Relaxed structures: InGaMgO4

In InGaMgO4, one In atom in 4 was replaced by Cd, Sn or Pb. All runs used one cell of 28 atoms, in which the atoms and the lattice relaxed.

Cd substituting for In in InGaMgO4 (R3m), 1 in 4, spin-polarized, relaxed in r2SCAN:
{"group": "R3m", "cell": {"a": 6.69, "c": 25.34}, "sites": [["Cd", "3a", 0, 0, 0.9979], ["Ga", "3a", 0, 0, 0.2121], ["Ga", "9b", 0.1668, 0.3336, 0.5456], ["In", "9b", 0.167, 0.3339, 0.331], ["Mg", "3a", 0, 0, 0.7842], ["Mg", "9b", 0.1669, 0.3339, 0.1183], ["O", "3a", 0, 0, 0.1347], ["O", "3a", 0, 0, 0.2877], ["O", "3a", 0, 0, 0.7058], ["O", "3a", 0, 0, 0.8771], ["O", "9b", 0.0005, 0.5002, 0.8754], ["O", "9b", 0.0097, 0.5048, 0.288], ["O", "9b", 0.1673, 0.3345, 0.4688], ["O", "9b", 0.1727, 0.3454, 0.0396]]}

Cd substituting for In in InGaMgO4 (R3m), 1 in 4, spin-polarized, relaxed in PBEsol:
{"group": "R3m", "cell": {"a": 6.701, "c": 25.349}, "sites": [["Cd", "3a", 0, 0, 0.0021], ["Ga", "3a", 0, 0, 0.7878], ["Ga", "9b", 0.0002, 0.5001, 0.7876], ["In", "9b", 0.0003, 0.5002, 0.0022], ["Mg", "3a", 0, 0, 0.2157], ["Mg", "9b", 0.0005, 0.5002, 0.2151], ["O", "3a", 0, 0, 0.1232], ["O", "3a", 0, 0, 0.2943], ["O", "3a", 0, 0, 0.7121], ["O", "3a", 0, 0, 0.8651], ["O", "9b", 0.0009, 0.5005, 0.8646], ["O", "9b", 0.0108, 0.5054, 0.294], ["O", "9b", 0.1668, 0.3336, 0.4579], ["O", "9b", 0.1709, 0.3418, 0.0451]]}

Sn substituting for In in InGaMgO4 (R3m), 1 in 4, relaxed in r2SCAN:
{"group": "R3m", "cell": {"a": 6.694, "c": 25.38}, "sites": [["Ga", "3a", 0, 0, 0.213], ["Ga", "9b", 0.1672, 0.3344, 0.5448], ["In", "9b", 0.1668, 0.3336, 0.3315], ["Mg", "3a", 0, 0, 0.784], ["Mg", "9b", 0.0015, 0.5008, 0.7849], ["O", "3a", 0, 0, 0.1361], ["O", "3a", 0, 0, 0.2898], ["O", "3a", 0, 0, 0.7045], ["O", "3a", 0, 0, 0.874], ["O", "9b", 0.0015, 0.5007, 0.1342], ["O", "9b", 0.0132, 0.5066, 0.7054], ["O", "9b", 0.1676, 0.3351, 0.2105], ["O", "9b", 0.1738, 0.3476, 0.6222], ["Sn", "3a", 0, 0, 0.9984]]}

Sn substituting for In in InGaMgO4 (R3m), 1 in 4, relaxed in PBEsol:
{"group": "R3m", "cell": {"a": 6.707, "c": 25.415}, "sites": [["Ga", "3a", 0, 0, 0.213], ["Ga", "9b", 0.1672, 0.3343, 0.5448], ["In", "9b", 0.1668, 0.3337, 0.3314], ["Mg", "3a", 0, 0, 0.784], ["Mg", "9b", 0.0014, 0.5007, 0.7849], ["O", "3a", 0, 0, 0.1361], ["O", "3a", 0, 0, 0.2899], ["O", "3a", 0, 0, 0.7044], ["O", "3a", 0, 0, 0.8742], ["O", "9b", 0.0013, 0.5006, 0.1342], ["O", "9b", 0.0122, 0.5061, 0.7054], ["O", "9b", 0.1675, 0.335, 0.2104], ["O", "9b", 0.1733, 0.3465, 0.6223], ["Sn", "3a", 0, 0, 0.9983]]}

Pb substituting for In in InGaMgO4 (R3m), 1 in 4, spin-polarized, relaxed in r2SCAN:
{"group": "R3m", "cell": {"a": 6.739, "c": 25.371}, "sites": [["Ga", "3a", 0, 0, 0.7887], ["Ga", "9b", 0.1668, 0.3337, 0.1215], ["In", "9b", 0.1667, 0.3334, 0.3357], ["Mg", "3a", 0, 0, 0.2158], ["Mg", "9b", 0.0026, 0.5013, 0.2141], ["O", "3a", 0, 0, 0.1219], ["O", "3a", 0, 0, 0.2944], ["O", "3a", 0, 0, 0.7128], ["O", "3a", 0, 0, 0.8667], ["O", "9b", 0.0028, 0.5014, 0.8644], ["O", "9b", 0.0204, 0.5102, 0.293], ["O", "9b", 0.1676, 0.3352, 0.4588], ["O", "9b", 0.1743, 0.3487, 0.046], ["Pb", "3a", 0, 0, 0.9993]]}

Pb substituting for In in InGaMgO4 (R3m), 1 in 4, spin-polarized, relaxed in PBEsol:
{"group": "R3m", "cell": {"a": 6.75, "c": 25.398}, "sites": [["Ga", "3a", 0, 0, 0.2115], ["Ga", "9b", 0.0003, 0.5002, 0.2119], ["In", "9b", 0.0001, 0.5001, 0.9976], ["Mg", "3a", 0, 0, 0.7842], ["Mg", "9b", 0.1679, 0.3358, 0.1193], ["O", "3a", 0, 0, 0.1334], ["O", "3a", 0, 0, 0.2874], ["O", "3a", 0, 0, 0.7054], ["O", "3a", 0, 0, 0.8779], ["O", "9b", 0.0017, 0.5008, 0.8745], ["O", "9b", 0.0139, 0.5069, 0.2876], ["O", "9b", 0.168, 0.336, 0.4689], ["O", "9b", 0.1763, 0.3526, 0.0402], ["Pb", "3a", 0, 0, 0.0005]]}
